Relaxed structures: Cu2InAlSe4

Films of Cu2InAlSe4 with (11-20) faces were cut to different thicknesses. Each has the bulk's composition, and bare surfaces. The in-plane lattice was held at the bulk's, and all atoms relaxed.

The (11-20) surface of Cu2InAlSe4 (P-3m1), 3.9 Å film, relaxed in PBE (Quantum ESPRESSO):
16
Lattice="14.7361 0 0 0 6.8422 0 0 0 14.9742" pbc="T T F"
Se 8.85 1.711 6.079
Se 5.887 5.132 6.079
Se 13.397 1.711 6.304
Se 1.339 5.132 6.304
Cu 11.094 1.711 6.621
Cu 3.642 5.132 6.621
Al 0 0 7.487
In 7.368 0 7.487
Al 0 3.421 7.487
In 7.368 3.421 7.487
Cu 3.642 1.711 8.353
Cu 11.094 5.132 8.353
Se 1.339 1.711 8.67
Se 13.397 5.132 8.67
Se 5.887 1.711 8.895
Se 8.85 5.132 8.895

The (11-20) surface of Cu2InAlSe4 (P-3m1), 5.9 Å film, relaxed in PBE (Quantum ESPRESSO):
24
Lattice="14.7361 0 0 0 6.8422 0 0 0 16.9484" pbc="T T F"
Se 8.856 1.318 6.308
Se 5.88 5.524 6.308
Se 13.443 1.425 6.478
Se 1.293 5.418 6.478
Cu 11.122 1.688 6.746
Cu 3.614 5.154 6.746
In 7.368 3.421 6.787
Al 0 3.421 7.037
Al 0 0 8.474
In 7.368 0 8.474
Se 1.547 2.111 8.474
Se 5.674 2.156 8.474
Cu 3.608 3.299 8.474
Cu 11.129 3.543 8.474
Se 9.062 4.686 8.474
Se 13.189 4.732 8.474
Al 0 3.421 9.911
Cu 11.122 1.688 10.202
In 7.368 3.421 10.161
Cu 3.614 5.154 10.202
Se 13.443 1.425 10.47
Se 1.293 5.418 10.47
Se 8.856 1.318 10.64
Se 5.88 5.524 10.64

The (11-20) surface of Cu2InAlSe4 (P-3m1), 7.9 Å film, relaxed in PBE (Quantum ESPRESSO):
32
Lattice="14.7361 0 0 0 6.8422 0 0 0 18.9226" pbc="T T F"
Se 8.845 1.711 5.418
Se 5.891 5.132 5.418
Se 13.393 1.711 5.599
Se 1.343 5.132 5.599
Cu 11.093 1.71 5.948
Cu 3.643 5.132 5.948
Al 0 0 6.777
In 7.368 0 6.831
Al 0 3.421 6.777
In 7.368 3.421 6.831
Cu 3.637 1.71 7.63
Cu 11.099 5.132 7.63
Se 1.344 1.711 7.952
Se 13.392 5.132 7.952
Se 5.863 1.711 8.214
Se 8.873 5.132 8.214
Se 8.873 1.711 10.709
Se 5.863 5.132 10.709
Se 13.392 1.711 10.971
Se 1.344 5.132 10.971
Cu 11.099 1.711 11.292
Cu 3.637 5.131 11.292
Al 0 0 12.145
In 7.368 0 12.092
Al 0 3.421 12.146
In 7.368 3.421 12.092
Cu 3.643 1.711 12.975
Cu 11.093 5.132 12.975
Se 1.343 1.711 13.324
Se 13.393 5.132 13.324
Se 5.891 1.711 13.505
Se 8.845 5.132 13.505

The (11-20) surface of Cu2InAlSe4 (P-3m1), 9.9 Å film, relaxed in PBE (Quantum ESPRESSO):
40
Lattice="14.7361 0 0 0 6.8422 0 0 0 20.8968" pbc="T T F"
Se 8.879 1.331 6.237
Se 5.857 5.512 6.237
Se 13.439 1.426 6.608
Se 1.297 5.417 6.608
In 7.368 3.421 6.822
Cu 11.112 1.678 6.87
Cu 3.624 5.164 6.87
Al 0 3.421 7.268
In 7.368 0 8.218
Al 0 0 8.431
Se 5.727 2.221 8.5
Se 9.009 4.622 8.5
Cu 3.617 3.232 8.593
Cu 11.119 3.61 8.593
Se 1.51 2.187 8.674
Se 13.226 4.655 8.674
Se 8.85 1.162 10.448
Se 13.427 1.204 10.448
Cu 11.126 1.556 10.448
Al 0 3.421 10.448
In 7.368 3.421 10.448
Cu 3.61 5.286 10.448
Se 1.309 5.638 10.448
Se 5.886 5.68 10.448
Se 1.51 2.187 12.223
Se 13.226 4.655 12.223
Cu 3.617 3.232 12.304
Cu 11.119 3.61 12.304
Se 5.727 2.221 12.397
Se 9.009 4.622 12.397
Al 0 0 12.466
In 7.368 0 12.679
Al 0 3.421 13.629
Cu 11.112 1.678 14.027
Cu 3.624 5.164 14.027
In 7.368 3.421 14.075
Se 13.439 1.426 14.289
Se 1.297 5.417 14.289
Se 8.879 1.331 14.66
Se 5.857 5.512 14.66
